Relaxed structures: Ga4C3

One point defect at a time was put into Ga4C3: C vacancy (6-fold site); C interstitial. The perfect cell has 28 atoms. Its lattice was held, and the atoms relaxed.

Ga4C3 (R-3m), relaxed in PBE (GPAW):
{"group": "R-3m", "cell": {"a": 3.438, "c": 26.695}, "sites": [["C", "3a", 0, 0, 0], ["C", "6c", 0, 0, 0.2188], ["Ga", "6c", 0, 0, 0.1269], ["Ga", "6c", 0, 0, 0.2945]]}

A neutral C vacancy (6-fold site) in Ga4C3 (R-3m), 28-atom cell, relaxed in PBE (GPAW):
{"group": "R-3m", "cell": {"a": 6.876, "c": 26.695}, "sites": [["C", "6c", 0, 0, 0.2814], ["C", "9d", 0, 0.5, 0.5], ["C", "18h", 0.0011, 0.5006, 0.2798], ["Ga", "6c", 0, 0, 0.2053], ["Ga", "6c", 0, 0, 0.3728], ["Ga", "18h", 0.0011, 0.5005, 0.625], ["Ga", "18h", 0.0034, 0.5017, 0.2032]]}

A neutral C interstitial in Ga4C3 (R-3m), 28-atom cell, relaxed in PBE (GPAW):
29
Lattice="6.8757 0 0 -3.4379 -5.9546 0 0 -3.9697 -8.8985" pbc="T T T"
C 1.655 -7.019 -8.834
C 6.775 -3.979 -8.834
C 3.493 -3.932 -8.787
Ga -1.765 -8.86 -7.898
Ga 3.472 -6.02 -7.898
Ga 1.684 -8.946 -7.829
Ga -0.136 -6.027 -7.846
C 3.36 -5.974 -5.898
C 1.657 -3.025 -5.898
C -0.078 -5.993 -5.792
C 5.106 -3 -5.787
Ga 1.653 -6.976 -5.656
Ga -0.064 -4.003 -5.656
Ga 3.389 -3.992 -5.71
Ga -1.807 -6.991 -5.556
Ga 3.209 -5.904 -3.572
Ga 1.643 -3.192 -3.572
C -2.096 -7.159 -3.518
Ga 0.13 -5.873 -3.47
Ga 5.088 -3.011 -3.509
C 3.387 -3.993 -3.075
C 1.675 -7.018 -3.045
C -0.089 -3.962 -3.045
C -1.376 -6.743 -2.501
Ga 3.351 -4.013 -1.066
Ga -0.021 -4.015 -1.043
Ga 5.101 -0.978 -1.043
Ga 1.688 -1.004 -0.622
C 5.105 -3.001 -0.024
